Relaxed structures: Sr4Bi3

In Sr4Bi3, every Sr atom was replaced by Ba, La or Nd. Each began in the structure of Sr4Bi3, and the atoms and the lattice relaxed within its symmetry.

Ba4Bi3 (I-43d), relaxed in LDA (VASP):
{"group": "I-43d", "cell": {"a": 10.404}, "sites": [["Ba", "16c", 0.0739, 0.4261, 0.5739], ["Bi", "12b", 0, 0.25, 0.875]]}

La4Bi3 (I-43d), relaxed in LDA (VASP):
{"group": "I-43d", "cell": {"a": 9.652}, "sites": [["Bi", "12b", 0, 0.25, 0.875], ["La", "16c", 0.0725, 0.4275, 0.5725]]}

Ba4Bi3 (I-43d), held on the lattice of Sr4Bi3, relaxed in LDA (VASP):
{"group": "I-43d", "cell": {"a": 9.908}, "sites": [["Ba", "16c", 0.0772, 0.4228, 0.5772], ["Bi", "12b", 0, 0.25, 0.875]]}
